Relaxed structures: AuNiPdSn

In AuNiPdSn, every Sn atom was replaced by Ge, In, Sb or Pb. Each began in the structure of AuNiPdSn, and the atoms and the lattice relaxed within its symmetry.

AuNiPdSn (P3m1), unstable to distortion according to a learned potential, relaxed in PBEsol (VASP):
{"group": "P3m1", "cell": {"a": 3.096, "c": 7.974}, "sites": [["Au", "1a", 0, 0, 0.7437], ["Ni", "1a", 0, 0, 0.2509], ["Pd", "1b", "1/3", "2/3", 0.4788], ["Sn", "1b", "1/3", "2/3", 0.0266]]}

AuNiPdGe (P3m1), held on the lattice of AuNiPdSn, relaxed in PBEsol (VASP):
{"group": "P3m1", "cell": {"a": 3.096, "c": 7.973}, "sites": [["Au", "1a", 0, 0, 0.759], ["Ge", "1b", "1/3", "2/3", 0.0353], ["Ni", "1a", 0, 0, 0.2292], ["Pd", "1b", "1/3", "2/3", 0.4765]]}
